Relaxed structures: V4AlB5

Hydrostatic pressure was applied to V4AlB5. The atoms and the lattice relaxed at each pressure.

V4AlB5 (Amm2), at 1.5 GPa, relaxed in r2SCAN (VASP):
{"group": "Amm2", "cell": {"a": 2.95, "b": 3.011, "c": 21.246}, "sites": [["Al", "2b", 0.5, 0, 0.6181], ["B", "2a", 0, 0, 0.3813], ["B", "2a", 0, 0, 0.463], ["B", "2a", 0, 0, 0.7035], ["B", "2b", 0.5, 0, 0.336], ["B", "2b", 0.5, 0, 0.5059], ["V", "2a", 0, 0, 0.0378], ["V", "2a", 0, 0, 0.8062], ["V", "2b", 0.5, 0, 0.2261], ["V", "2b", 0.5, 0, 0.9221]]}

V4AlB5 (Amm2), at 1.5 GPa, relaxed in PBEsol (VASP):
{"group": "Amm2", "cell": {"a": 2.943, "b": 2.987, "c": 21.195}, "sites": [["Al", "2a", 0, 0, 0.6183], ["B", "2a", 0, 0, 0.3359], ["B", "2a", 0, 0, 0.5058], ["B", "2b", 0.5, 0, 0.3813], ["B", "2b", 0.5, 0, 0.4628], ["B", "2b", 0.5, 0, 0.7037], ["V", "2a", 0, 0, 0.2263], ["V", "2a", 0, 0, 0.9221], ["V", "2b", 0.5, 0, 0.0378], ["V", "2b", 0.5, 0, 0.8061]]}

V4AlB5 (Amm2), at 3 GPa, relaxed in r2SCAN (VASP):
{"group": "Amm2", "cell": {"a": 2.945, "b": 3.005, "c": 21.183}, "sites": [["Al", "2b", 0.5, 0, 0.6182], ["B", "2a", 0, 0, 0.3813], ["B", "2a", 0, 0, 0.4631], ["B", "2a", 0, 0, 0.7033], ["B", "2b", 0.5, 0, 0.3359], ["B", "2b", 0.5, 0, 0.5061], ["V", "2a", 0, 0, 0.038], ["V", "2a", 0, 0, 0.8061], ["V", "2b", 0.5, 0, 0.2259], ["V", "2b", 0.5, 0, 0.9222]]}

V4AlB5 (Amm2), at 3 GPa, relaxed in PBEsol (VASP):
{"group": "Amm2", "cell": {"a": 2.939, "b": 2.981, "c": 21.135}, "sites": [["Al", "2a", 0, 0, 0.6183], ["B", "2a", 0, 0, 0.3358], ["B", "2a", 0, 0, 0.506], ["B", "2b", 0.5, 0, 0.3813], ["B", "2b", 0.5, 0, 0.463], ["B", "2b", 0.5, 0, 0.7035], ["V", "2a", 0, 0, 0.2261], ["V", "2a", 0, 0, 0.9222], ["V", "2b", 0.5, 0, 0.038], ["V", "2b", 0.5, 0, 0.8059]]}

V4AlB5 (Amm2), at 4.5 GPa, relaxed in r2SCAN (VASP):
{"group": "Amm2", "cell": {"a": 2.94, "b": 2.999, "c": 21.122}, "sites": [["Al", "2a", 0, 0, 0.6182], ["B", "2a", 0, 0, 0.3358], ["B", "2a", 0, 0, 0.5063], ["B", "2b", 0.5, 0, 0.3814], ["B", "2b", 0.5, 0, 0.4632], ["B", "2b", 0.5, 0, 0.703], ["V", "2a", 0, 0, 0.2256], ["V", "2a", 0, 0, 0.9222], ["V", "2b", 0.5, 0, 0.0383], ["V", "2b", 0.5, 0, 0.806]]}

V4AlB5 (Amm2), at 4.5 GPa, relaxed in PBEsol (VASP):
{"group": "Amm2", "cell": {"a": 2.934, "b": 2.975, "c": 21.077}, "sites": [["Al", "2a", 0, 0, 0.6183], ["B", "2a", 0, 0, 0.3357], ["B", "2a", 0, 0, 0.5062], ["B", "2b", 0.5, 0, 0.3813], ["B", "2b", 0.5, 0, 0.4631], ["B", "2b", 0.5, 0, 0.7032], ["V", "2a", 0, 0, 0.2259], ["V", "2a", 0, 0, 0.9222], ["V", "2b", 0.5, 0, 0.0383], ["V", "2b", 0.5, 0, 0.8058]]}
